Magnetic moments of KCa2V3O10 (P4/mmm)

The starting structure is that of RbCa2Ta3O10 (P4/mmm), with Ta replaced by V, and Rb replaced by K.

Method
VASP relaxed the atoms and the lattice in PBE+U, with PBE PAW potentials (O, K_sv, Ca_pv, V_pv), a 520 eV cutoff, Gaussian smearing of 0.05 eV, U = 3.25 eV on V d and 6×6×2 k-points along the computed cell's own vectors. r2SCAN was run once at that geometry, with no U, from the same starting spins. The spins are collinear and spin–orbit coupling is left out, so no moment has an orbital part. An atom's moment is the part within a sphere round it, so the atoms' moments needn't add up to the cell's.

Computing times, on virtual CPUs of a shared server
Method | k-points | Work | Runs | Total CPU time
PBE+U (VASP) | 6×6×2 | 1 cell of 16 atoms, relaxed | 4 | 66 min
r2SCAN (VASP) | 6×6×2 | 1 cell of 16 atoms, fixed geometry | 1 | 47 min
A total includes any relaxation, mostly from another method's geometry, and further runs for band edges, spin states, other properties or references, whose cells and meshes can differ.

A machine-learned potential finds that the relaxed structure, once disturbed, distorts and gains about 22 meV per atom or more. The PBE+U formation energy is against the pure elements, each relaxed by the same method but with no U on V. It includes the fitted corrections of Wang et al. (2021) that the Materials Project uses: −0.687 eV for each O and −1.700 eV for each V. In a test on known compounds, such values lay typically 0.05 eV per atom from measured enthalpies, and over 0.18 in one case of ten. It doesn't show whether the crystal is stable against other compounds.

Results
Net spin moment of the 16-atom cell: PBE+U gives 0.00 μB, r2SCAN gives 0.00 μB
Formation energy: PBE+U gives −2.657 eV/atom
Volume: PBE+U gives 12.66 Å³ per atom

In PBE+U the state given has no atom with a moment of 0.1 μB or more, and a gap at the computed k-points. Its spins started with sizes of 3 μB on V. The crystal was first relaxed from a start with parallel spins, and two other patterns of signs were then tried at that geometry. Both ended with much the same moments as the first. An order that wasn't tried may lie lower. The relaxation kept the symmetry of the atoms and their starting spins. Any distortions of under 0.02 Å were then averaged out.

Structure
The crystal is tetragonal, P4/mmm (No. 123), with a = 3.731 Å, c = 14.553 Å. These and the sites are of the conventional cell, and the computed one has 16 atoms.

Element | Site | Position | Spin moment in PBE+U (μB) | Spin moment in r2SCAN (μB)
O | 2g | 0, 0, 0.4025 | 0.00 | 0.00
O | 4i | 0, 1/2, 0.2618 | 0.00 | 0.00
O | 2f | 0, 1/2, 0 | 0.00 | 0.00
O | 2g | 0, 0, 0.1280 | 0.00 | 0.00
K | 1d | 1/2, 1/2, 1/2 | 0.00 | 0.00
Ca | 2h | 1/2, 1/2, 0.1467 | 0.00 | 0.00
V | 1a | 0, 0, 0 | 0.00 | 0.00
V | 2g | 0, 0, 0.2878 | 0.00 | 0.00